Relaxed structures: Mg2GaGe

Films of Mg2GaGe with (010) faces were cut to different thicknesses. Each has the bulk's composition, and bare surfaces. Indices refer to the conventional cell of the ordered crystal (P21/m). The in-plane lattice was held at the bulk's, and all atoms relaxed.

The (010) surface of Mg2GaGe (P21/m), 4.0 Å film, relaxed in r2SCAN:
8
Lattice="7.8128 0.0463 0 -1.2817 5.0678 0 0 0 14.986" pbc="T T F"
Ga 3.281 0.96 5.947
Mg 2.912 3.578 6.094
Ge 5.683 0.721 7.166
Mg 0.626 1.566 7.325
Mg 5.905 3.549 7.661
Ge 0.848 4.393 7.82
Mg 3.619 1.537 8.892
Ga 3.25 4.154 9.039

The (010) surface of Mg2GaGe (P21/m), 4.0 Å film, relaxed in PBEsol:
8
Lattice="7.7756 -0.0014 0 -1.3067 5.0937 0 0 0 14.986" pbc="T T F"
Ga 3.278 0.945 5.958
Mg 2.904 3.57 6.071
Ge 5.646 0.691 7.194
Mg 0.614 1.574 7.323
Mg 5.854 3.518 7.663
Ge 0.823 4.401 7.792
Mg 3.565 1.522 8.915
Ga 3.19 4.147 9.028

The (010) surface of Mg2GaGe (P21/m), 6.0 Å film, relaxed in r2SCAN:
12
Lattice="7.8128 0.0463 0 -1.2817 5.0678 0 0 0 16.972" pbc="T T F"
Ge 0.604 4.258 6.261
Mg 0.326 1.471 6.576
Mg 3.339 4.17 6.579
Ga 4.956 2.001 6.65
Ge 6.083 0.741 8.486
Mg 2.813 0.889 8.486
Ga 1.396 3.202 8.486
Mg 6.528 3.763 8.486
Ga 4.956 2.001 10.322
Mg 0.326 1.471 10.396
Mg 3.339 4.17 10.393
Ge 0.604 4.258 10.711

The (010) surface of Mg2GaGe (P21/m), 6.0 Å film, relaxed in PBEsol:
12
Lattice="7.7756 -0.0014 0 -1.3067 5.0937 0 0 0 16.972" pbc="T T F"
Ge 0.569 4.251 6.25
Mg 0.307 1.449 6.579
Mg 3.311 4.181 6.593
Ga 4.923 2.002 6.661
Ge 6.047 0.702 8.486
Mg 2.788 0.876 8.486
Ga 1.376 3.204 8.486
Mg 6.478 3.747 8.486
Ga 4.923 2.002 10.311
Mg 0.307 1.449 10.393
Mg 3.311 4.181 10.379
Ge 0.569 4.251 10.722

The (010) surface of Mg2GaGe (P21/m), 7.9 Å film, relaxed in r2SCAN:
16
Lattice="7.8128 0.0463 0 -1.2817 5.0678 0 0 0 18.958" pbc="T T F"
Ga 4.879 1.987 6.309
Mg 3.183 4.109 6.495
Ge 0.472 4.372 6.461
Mg 0.208 1.547 6.622
Ge 5.896 0.759 8.235
Mg 6.338 3.674 8.434
Mg 2.99 1.016 8.534
Ga 1.413 3.217 8.55
Ga 5.119 1.897 10.408
Mg 3.541 4.098 10.424
Mg 0.193 1.44 10.524
Ge 0.636 4.355 10.723
Mg 6.323 3.567 12.336
Ge 6.059 0.742 12.497
Mg 3.348 1.005 12.463
Ga 1.652 3.127 12.649

The (010) surface of Mg2GaGe (P21/m), 7.9 Å film, relaxed in PBEsol:
16
Lattice="7.7756 -0.0014 0 -1.3067 5.0937 0 0 0 18.958" pbc="T T F"
Ga 4.932 1.992 6.296
Ge 0.48 4.381 6.404
Mg 3.235 4.144 6.471
Mg 0.212 1.536 6.573
Ge 5.896 0.766 8.317
Mg 2.981 1.005 8.507
Ga 1.425 3.218 8.507
Mg 6.307 3.687 8.464
Mg 0.162 1.405 10.494
Ga 5.044 1.874 10.451
Mg 3.488 4.088 10.451
Ge 0.573 4.326 10.641
Mg 6.257 3.556 12.385
Mg 3.234 0.948 12.487
Ge 5.989 0.712 12.554
Ga 1.537 3.1 12.662
